Computed properties of SrMg3Cu2 (P6/mmm)

SrMg3Cu2 was derived from SrMg3Ag2 (P6/mmm) by replacing Ag by Cu.

Method
We optimised the atoms and lattice with plane-wave r2SCAN in our DFT code, keeping the symmetry. For comparison we relaxed it with PBEsol (our DFT code).

Computing times, on virtual CPUs of a shared Intel Xeon server
Method | k-points | One run
r2SCAN (our DFT code) | 7×7×8 | 59 s on 1 CPU
PBEsol (our DFT code) | 7×7×8 | 41 s on 1 CPU
TPSS (VASP) | 7×7×8 | not given
OFR2 (VASP) | 7×7×8 | not given
HSE06 (our DFT code) | 6×6×7 | 1.7 min on 4 CPUs
HSE12 (our DFT code) | 6×6×7 | 1.9 min on 4 CPUs
One run is the wall time to compute the 6-atom cell from scratch, at fixed geometry with those k-points, plus any analysis of its bands, orbitals and charges, which differs between methods.

A machine-learned potential finds that this structure, once disturbed, distorts and gains at least 13 meV per atom. The plasma energy is the unscreened one, from the bands' slopes on the Fermi surface, which was sampled on a fine grid of its own, and not on the k-mesh. It is not the plasmon's energy, which is shifted by transitions between bands. Among metals that have been measured, Drude fits to optical data mostly come within 10% of such values for simple and noble metals. They are up to about 40% lower for transition metals and their compounds, and lower still for strongly correlated ones. The mean over directions is a root mean square. The product ρλ of resistivity and mean free path follows from the Fermi surface alone, which was sampled on a fine grid of its own, and not on the k-mesh. It assumes one mean free path λ for all electrons, and gives neither ρ nor λ by itself. The smaller it is, the less resistivity a thin film's or wire's surfaces add. As a guide to real films it is rough: among metals that have been measured, fits to resistivity against thickness match it for some, and are larger for most, at times tenfold. The mean over directions is a harmonic one, and can be far from the value in any one direction: here the values in the basal plane and along c differ by a factor of up to 1.7.

Structure
The crystal is hexagonal (P6/mmm). Its primitive cell in POSCAR format:
SrMg3Cu2
1.0
6.0514 0 0
-3.0257 5.2406 0
0 0 4.1877
Mg Sr Cu
3 1 2
Direct
0.5 0 0.5
0.5 0.5 0.5
0 0.5 0.5
0 0 0
0.3333 0.6667 0
0.6667 0.3333 0

Properties
Method | Formation energy (eV/atom) | Volume per atom (Å³) | Drude plasma energy (mean over directions), in eV | Resistivity times mean free path, ρλ (mean over directions), in 10⁻¹⁶ Ω m²
r2SCAN | −0.029 | 22.13 | 5.89 | 11.4
PBEsol | −0.029 | 21.62 | 5.89 | 11.2

It has no band gap in r2SCAN. It has none in HSE06 or HSE12 either.

Stability
At 0 K, PBEsol finds no imaginary vibration at the zone centre, though the machine-learned potential PET-OMat-S finds it unstable, with imaginary vibration in a supercell of 48 atoms (down to 46i cm⁻¹).